Trigonal LuScSe2 from first principles

This crystal was modelled from ScSe (P63/mmc) by making a 4 + 4 superlattice of Sc and Lu (0001) planes.

The geometry is from r2SCAN (VASP, 500 eV cutoff) under symmetry constraints. Values from PBEsol (GPAW) and the machine-learned potential PET-MAD-S 1.6 follow a separate relaxation.

Computing times, on virtual CPUs of a shared Intel Xeon server
Method | k-points | One run
r2SCAN (VASP) | 9×9×1 | not given
r2SCAN (GPAW) | 9×9×1 | 32 min on 8 CPUs
PBEsol (GPAW) | 9×9×1 | 4 min on 8 CPUs
MS-PBEl (VASP) | 9×9×1 | not given
PET-MAD-S 1.6 | n/a | under 1 s on 1 CPU
One run is the wall time to compute the 16-atom cell from scratch, at fixed geometry with those k-points, plus any analysis of its bands, orbitals and charges, which differs between methods.

The density of states is a broadened average over interpolated bands, and can be 20% or more from the value at the Fermi level itself. A review of the runs doubts the density of states, as the k-mesh, or the interpolation on it, may be too coarse.

The crystal is trigonal (P-3m1). Its primitive cell in POSCAR format:
LuScSe2
1.0
3.8596 0 0
-1.9298 3.3425 0
0 0 26.5208
Lu Sc Se
4 4 8
Direct
0.6667 0.3333 0.3023
0.3333 0.6667 0.6977
0.3333 0.6667 0.5605
0.6667 0.3333 0.4395
0.6667 0.3333 0.8145
0.3333 0.6667 0.1855
0.3333 0.6667 0.0565
0.6667 0.3333 0.9435
0 0 0
0 0 0.5
0 0 0.2416
0 0 0.7584
0.6667 0.3333 0.121
0.6667 0.3333 0.6292
0.3333 0.6667 0.3708
0.3333 0.6667 0.879

At 0 K, PET-MAD-S 1.6 finds no imaginary vibration in a supercell of 64 atoms.

Property | r2SCAN | PBEsol | PET-MAD-S 1.6
Formation energy (eV/atom) | −1.816 | −1.678 | −1.824
Volume per atom (Å³) | 21.38 | 20.59 | 21.35
Bulk modulus (GPa) | n/a | n/a | 88
Density of states within 0.4 eV of E_F (states/eV per atom) | 0.42 | 0.41 | n/a

It has no band gap in r2SCAN, and the states at the Fermi level are mainly Sc d and Lu d.